Relaxed structures: ZnGa2O4

In ZnGa2O4, one Ga atom in 8 was replaced by As or Se. All runs used one cell of 28 atoms, in which the atoms and the lattice relaxed.

ZnGa2O4 (Fd-3m), relaxed in HSE06:
{"group": "Fd-3m", "origin": 2, "cell": {"a": 8.336}, "sites": [["Ga", "16c", 0, 0, 0], ["O", "32e", 0.0119, 0.0119, 0.2381], ["Zn", "8b", 0.125, 0.125, 0.625]]}

ZnGa2O4 (Fd-3m), relaxed in r2SCAN+D3(BJ):
{"group": "Fd-3m", "origin": 2, "cell": {"a": 8.305}, "sites": [["Ga", "16c", 0, 0, 0], ["O", "32e", 0.0115, 0.0115, 0.2385], ["Zn", "8b", 0.125, 0.125, 0.625]]}

As substituting for Ga in ZnGa2O4 (Fd-3m), 1 in 8, relaxed in HSE06:
{"group": "P2/m", "cell": {"a": 5.963, "b": 5.925, "c": 8.396, "beta": 90.58}, "sites": [["As", "1d", 0.5, 0, 0], ["Ga", "1a", 0, 0, 0], ["Ga", "1f", 0, 0.5, 0.5], ["Ga", "1h", 0.5, 0.5, 0.5], ["Ga", "4o", 0.2439, 0.2512, 0.2538], ["O", "2m", 0.019, 0, 0.2389], ["O", "2m", 0.4658, 0, 0.2525], ["O", "2n", 0.0211, 0.5, 0.2657], ["O", "2n", 0.4738, 0.5, 0.2621], ["O", "4o", 0.2355, 0.2354, 0.0169], ["O", "4o", 0.2491, 0.2761, 0.4891], ["Zn", "2m", 0.2507, 0, 0.6217], ["Zn", "2n", 0.2496, 0.5, 0.8725]]}

As substituting for Ga in ZnGa2O4 (Fd-3m), 1 in 8, relaxed in PBEsol:
{"group": "P2/m", "cell": {"a": 5.962, "b": 5.929, "c": 8.398, "beta": 90.51}, "sites": [["As", "1d", 0.5, 0, 0], ["Ga", "1a", 0, 0, 0], ["Ga", "1f", 0, 0.5, 0.5], ["Ga", "1h", 0.5, 0.5, 0.5], ["Ga", "4o", 0.2442, 0.2512, 0.2537], ["O", "2m", 0.0184, 0, 0.2394], ["O", "2m", 0.4675, 0, 0.2531], ["O", "2n", 0.0201, 0.5, 0.265], ["O", "2n", 0.475, 0.5, 0.2615], ["O", "4o", 0.2354, 0.2369, 0.0162], ["O", "4o", 0.2491, 0.275, 0.4897], ["Zn", "2m", 0.2502, 0, 0.6217], ["Zn", "2n", 0.2499, 0.5, 0.8722]]}

As substituting for Ga in ZnGa2O4 (Fd-3m), 1 in 8, relaxed in r2SCAN:
{"group": "P2/m", "cell": {"a": 5.96, "b": 5.92, "c": 8.39, "beta": 90.62}, "sites": [["As", "1d", 0.5, 0, 0], ["Ga", "1a", 0, 0, 0], ["Ga", "1f", 0, 0.5, 0.5], ["Ga", "1h", 0.5, 0.5, 0.5], ["Ga", "4o", 0.2436, 0.2512, 0.2539], ["O", "2m", 0.0182, 0, 0.2391], ["O", "2m", 0.4658, 0, 0.2539], ["O", "2n", 0.0202, 0.5, 0.2655], ["O", "2n", 0.4741, 0.5, 0.2619], ["O", "4o", 0.2345, 0.2368, 0.0169], ["O", "4o", 0.249, 0.2756, 0.4895], ["Zn", "2m", 0.2503, 0, 0.6217], ["Zn", "2n", 0.2505, 0.5, 0.8721]]}

As substituting for Ga in ZnGa2O4 (Fd-3m), 1 in 8, relaxed in r2SCAN+D3(BJ):
{"group": "P2/m", "cell": {"a": 5.943, "b": 5.903, "c": 8.367, "beta": 90.63}, "sites": [["As", "1d", 0.5, 0, 0], ["Ga", "1a", 0, 0, 0], ["Ga", "1f", 0, 0.5, 0.5], ["Ga", "1h", 0.5, 0.5, 0.5], ["Ga", "4o", 0.2435, 0.2512, 0.2539], ["O", "2m", 0.0179, 0, 0.2392], ["O", "2m", 0.4659, 0, 0.2541], ["O", "2n", 0.0199, 0.5, 0.2654], ["O", "2n", 0.4742, 0.5, 0.2617], ["O", "4o", 0.2345, 0.2371, 0.0168], ["O", "4o", 0.249, 0.2754, 0.4896], ["Zn", "2m", 0.2503, 0, 0.6218], ["Zn", "2n", 0.2508, 0.5, 0.8719]]}

Se substituting for Ga in ZnGa2O4 (Fd-3m), 1 in 8, spin-polarized, relaxed in HSE06:
{"group": "P2/m", "cell": {"a": 5.902, "b": 5.892, "c": 8.583, "beta": 91.43}, "sites": [["Ga", "1a", 0, 0, 0], ["Ga", "1f", 0, 0.5, 0.5], ["Ga", "1h", 0.5, 0.5, 0.5], ["Ga", "4o", 0.2421, 0.2492, 0.2588], ["O", "2m", 0.0088, 0, 0.2325], ["O", "2m", 0.4494, 0, 0.2802], ["O", "2n", 0.0187, 0.5, 0.2628], ["O", "2n", 0.4735, 0.5, 0.2653], ["O", "4o", 0.2443, 0.2784, 0.4901], ["O", "4o", 0.2452, 0.2335, 0.0214], ["Se", "1d", 0.5, 0, 0], ["Zn", "2m", 0.2524, 0, 0.6195], ["Zn", "2n", 0.2569, 0.5, 0.8713]]}

Se substituting for Ga in ZnGa2O4 (Fd-3m), 1 in 8, spin-polarized, relaxed in PBEsol:
{"group": "P2/m", "cell": {"a": 5.906, "b": 5.898, "c": 8.572, "beta": 91.38}, "sites": [["Ga", "1a", 0, 0, 0], ["Ga", "1f", 0, 0.5, 0.5], ["Ga", "1h", 0.5, 0.5, 0.5], ["Ga", "4o", 0.2421, 0.2494, 0.2585], ["O", "2m", 0.0084, 0, 0.2334], ["O", "2m", 0.451, 0, 0.2808], ["O", "2n", 0.0173, 0.5, 0.2625], ["O", "2n", 0.4744, 0.5, 0.2645], ["O", "4o", 0.2436, 0.2361, 0.021], ["O", "4o", 0.2446, 0.2773, 0.4908], ["Se", "1d", 0.5, 0, 0], ["Zn", "2m", 0.2516, 0, 0.6199], ["Zn", "2n", 0.2574, 0.5, 0.8713]]}

Se substituting for Ga in ZnGa2O4 (Fd-3m), 1 in 8, spin-polarized, relaxed in r2SCAN:
{"group": "P2/m", "cell": {"a": 5.901, "b": 5.889, "c": 8.573, "beta": 91.51}, "sites": [["Ga", "1a", 0, 0, 0], ["Ga", "1f", 0, 0.5, 0.5], ["Ga", "1h", 0.5, 0.5, 0.5], ["Ga", "4o", 0.2415, 0.2493, 0.2589], ["O", "2m", 0.0079, 0, 0.2329], ["O", "2m", 0.4494, 0, 0.2819], ["O", "2n", 0.0175, 0.5, 0.2628], ["O", "2n", 0.4737, 0.5, 0.2651], ["O", "4o", 0.243, 0.2359, 0.0218], ["O", "4o", 0.2443, 0.2779, 0.4906], ["Se", "1d", 0.5, 0, 0], ["Zn", "2m", 0.2518, 0, 0.6198], ["Zn", "2n", 0.2579, 0.5, 0.8712]]}

Se substituting for Ga in ZnGa2O4 (Fd-3m), 1 in 8, spin-polarized, relaxed in r2SCAN+D3(BJ):
{"group": "P2/m", "cell": {"a": 5.886, "b": 5.872, "c": 8.546, "beta": 91.54}, "sites": [["Ga", "1a", 0, 0, 0], ["Ga", "1f", 0, 0.5, 0.5], ["Ga", "1h", 0.5, 0.5, 0.5], ["Ga", "4o", 0.2414, 0.2494, 0.2588], ["O", "2m", 0.0076, 0, 0.2329], ["O", "2m", 0.4494, 0, 0.2818], ["O", "2n", 0.0172, 0.5, 0.2628], ["O", "2n", 0.4738, 0.5, 0.265], ["O", "4o", 0.2429, 0.2363, 0.0218], ["O", "4o", 0.2443, 0.2777, 0.4907], ["Se", "1d", 0.5, 0, 0], ["Zn", "2m", 0.2516, 0, 0.6201], ["Zn", "2n", 0.2583, 0.5, 0.8712]]}
